Relaxed structures: NiSe

Biaxial strain was applied to NiSe in the (11-20) plane. Positive strain is tensile. The atoms and the rest of the lattice relaxed, so that the only stress is the imposed one.

NiSe (P63/mmc), -2% biaxial strain in the (11-20) plane, relaxed in LDA (GPAW):
{"group": "Cmcm", "cell": {"a": 3.711, "b": 6.146, "c": 4.94}, "sites": [["Ni", "4a", 0, 0, 0], ["Se", "4c", 0, 0.3347, 0.75]]}

NiSe (P63/mmc), -1% biaxial strain in the (11-20) plane, relaxed in LDA (GPAW):
{"group": "Cmcm", "cell": {"a": 3.666, "b": 6.209, "c": 4.99}, "sites": [["Ni", "4a", 0, 0, 0], ["Se", "4c", 0, 0.3339, 0.75]]}

NiSe (P63/mmc), +1% biaxial strain in the (11-20) plane, relaxed in LDA (GPAW):
{"group": "Cmcm", "cell": {"a": 3.577, "b": 6.335, "c": 5.091}, "sites": [["Ni", "4a", 0, 0, 0], ["Se", "4c", 0, 0.3329, 0.25]]}

NiSe (P63/mmc), +2% biaxial strain in the (11-20) plane, relaxed in LDA (GPAW):
{"group": "Cmcm", "cell": {"a": 3.535, "b": 6.397, "c": 5.141}, "sites": [["Ni", "4a", 0, 0, 0], ["Se", "4c", 0, 0.3328, 0.25]]}

NiSe (P63/mmc), +2% biaxial strain in the (11-20) plane, other dimensions held, relaxed in LDA (GPAW):
{"group": "Cmcm", "cell": {"a": 3.621, "b": 6.397, "c": 5.141}, "sites": [["Ni", "4a", 0, 0, 0], ["Se", "4c", 0, 0.3334, 0.25]]}
